Trigonal Mg8S5Se2Te from first principles

Mg8S5Se2Te was derived from Zn8S5Se2Te (P3m1; itself made from ZnS by substitution) by replacing Zn by Mg.

How was it computed?
We optimised the atoms and lattice with plane-wave HSE06 in VASP, keeping the symmetry. For comparison we relaxed it with r2SCAN (VASP).

Computing times, on virtual CPUs of a shared AMD EPYC server
Method | k-points | One run
HSE06 (VASP) | 4×4×1 | 7.4 min on 4 CPUs
r2SCAN (VASP) | 7×7×1 | 4.6 min on 2 CPUs
rMS-RPBEl (VASP) | 7×7×1 | 5.6 min on 1 CPU
sX-LDA (VASP) | 4×4×1 | 5.7 min on 4 CPUs
One run is the wall time to compute the 16-atom cell from scratch, at fixed geometry with those k-points, plus any analysis of its bands, orbitals and charges, which differs between methods. Semilocal runs correct the energies, forces and stresses of HSE06 (VASP) for a coarse k-mesh, and a single run's time leaves them out.

Spin-orbit coupling is left out of the properties listed below, though the crystal holds Te. The formation energy's elemental references include the S8 molecule. The HSE06 k-mesh is coarse, which can put its gap about 0.05 eV off.

Where are the atoms?
The crystal is trigonal, P3m1 (No. 156), with a = 4.117 Å, c = 26.964 Å. Its sites are S 1c (2/3, 1/3, 0.5828), 1b (1/3, 2/3, 0.9794), 1a (0, 0, 0.2166), 1a (0, 0, 0.4642), 1c (2/3, 1/3, 0.0980); Mg 1a (0, 0, 0.7597), 1a (0, 0, 0.1258), 1c (2/3, 1/3, 0.0072), 1b (1/3, 2/3, 0.8886), 1b (1/3, 2/3, 0.2444), 1a (0, 0, 0.3733), 1c (2/3, 1/3, 0.4919), 1b (1/3, 2/3, 0.6104); Se 1b (1/3, 2/3, 0.3397), 1a (0, 0, 0.8549); Te 1b (1/3, 2/3, 0.7135).

What does the calculation predict?
Property | Method and value
Band gap (eV) | HSE06 gives 2.04, r2SCAN gives 1.77
Formation energy (eV/atom) | HSE06 gives −1.420, r2SCAN gives −1.503
Volume per atom (Å³) | HSE06 gives 24.73, r2SCAN gives 24.69

In HSE06 the gap is direct; the valence edge is mainly Te p; the conduction edge is mainly S s and Mg s. PBEsol in the program VASP disagrees on the band gap, giving 1.07 eV. Local-orbital WC in the program SIESTA disagrees on the band gap, giving 1.21 eV.

What is known of its stability?
At 0 K, the machine-learned potential PET-OMat-S finds no imaginary vibration in a supercell of 64 atoms.